Relaxed structures: RbNaTeBr6

In RbNaTeBr6, every Br atom was replaced by Cl or I. Each began in the structure of RbNaTeBr6, and the atoms and the lattice relaxed within its symmetry.

RbNaTeBr6 (P312), relaxed in PBEsol+D4 (our DFT code):
{"group": "P312", "cell": {"a": 7.328, "c": 7.005}, "sites": [["Br", "6l", 0.384, 0.0206, 0.7275], ["Na", "1d", "1/3", "2/3", 0.5], ["Rb", "1a", 0, 0, 0], ["Te", "1f", "2/3", "1/3", 0.5]]}

RbNaTeBr6 (P312), relaxed in LDA (CP2K) (doubtful: it relaxed to a cell whose proportions differ from the given one's by over 8%):
{"group": "P312", "cell": {"a": 7.312, "c": 6.759}, "sites": [["Br", "6l", 0.3894, 0.0147, 0.7401], ["Na", "1d", "1/3", "2/3", 0.5], ["Rb", "1a", 0, 0, 0], ["Te", "1f", "2/3", "1/3", 0.5]]}

RbNaTeCl6 (P312), relaxed in PBEsol (VASP):
{"group": "P312", "cell": {"a": 6.991, "c": 7.006}, "sites": [["Cl", "6l", 0.3809, 0.0261, 0.7108], ["Na", "1d", "1/3", "2/3", 0.5], ["Rb", "1a", 0, 0, 0], ["Te", "1f", "2/3", "1/3", 0.5]]}

RbNaTeCl6 (P312), relaxed in LDA (CP2K):
{"group": "P312", "cell": {"a": 6.916, "c": 6.561}, "sites": [["Cl", "6l", 0.3862, 0.0177, 0.729], ["Na", "1d", "1/3", "2/3", 0.5], ["Rb", "1a", 0, 0, 0], ["Te", "1f", "2/3", "1/3", 0.5]]}

RbNaTeI6 (P312), relaxed in PBEsol (VASP) (doubtful: two programs disagree under PBEsol):
{"group": "P312", "cell": {"a": 7.89, "c": 7.809}, "sites": [["I", "6l", 0.3783, 0.0198, 0.7214], ["Na", "1d", "1/3", "2/3", 0.5], ["Rb", "1a", 0, 0, 0], ["Te", "1f", "2/3", "1/3", 0.5]]}

RbNaTeI6 (P312), relaxed in PBEsol+D4 (our DFT code):
{"group": "P312", "cell": {"a": 7.852, "c": 7.345}, "sites": [["I", "6l", 0.3849, 0.0166, 0.7375], ["Na", "1d", "1/3", "2/3", 0.5], ["Rb", "1a", 0, 0, 0], ["Te", "1f", "2/3", "1/3", 0.5]]}

RbNaTeI6 (P312), relaxed in LDA (CP2K):
{"group": "P312", "cell": {"a": 7.825, "c": 7.288}, "sites": [["I", "6l", 0.3864, 0.0113, 0.7432], ["Na", "1d", "1/3", "2/3", 0.5], ["Rb", "1a", 0, 0, 0], ["Te", "1f", "2/3", "1/3", 0.5]]}

RbNaTeCl6 (P312), held on the lattice of RbNaTeBr6, relaxed in r2SCAN (our DFT code):
{"group": "P312", "cell": {"a": 7.392, "c": 7.426}, "sites": [["Cl", "6l", 0.3887, 0.0368, 0.6959], ["Na", "1d", "1/3", "2/3", 0.5], ["Rb", "1a", 0, 0, 0], ["Te", "1f", "2/3", "1/3", 0.5]]}

RbNaTeCl6 (P312), held on the lattice of RbNaTeBr6, relaxed in PBEsol (VASP):
{"group": "P312", "cell": {"a": 7.358, "c": 7.343}, "sites": [["Cl", "6l", 0.3891, 0.0374, 0.6974], ["Na", "1d", "1/3", "2/3", 0.5], ["Rb", "1a", 0, 0, 0], ["Te", "1f", "2/3", "1/3", 0.5]]}

RbNaTeCl6 (P312), held on the lattice of RbNaTeBr6, relaxed in LDA (CP2K) (doubtful: it relaxed to a cell whose proportions differ from the given one's by over 8%):
{"group": "P312", "cell": {"a": 7.311, "c": 6.761}, "sites": [["Cl", "6l", 0.3873, 0.0308, 0.7134], ["Na", "1d", "1/3", "2/3", 0.5], ["Rb", "1a", 0, 0, 0], ["Te", "1f", "2/3", "1/3", 0.5]]}
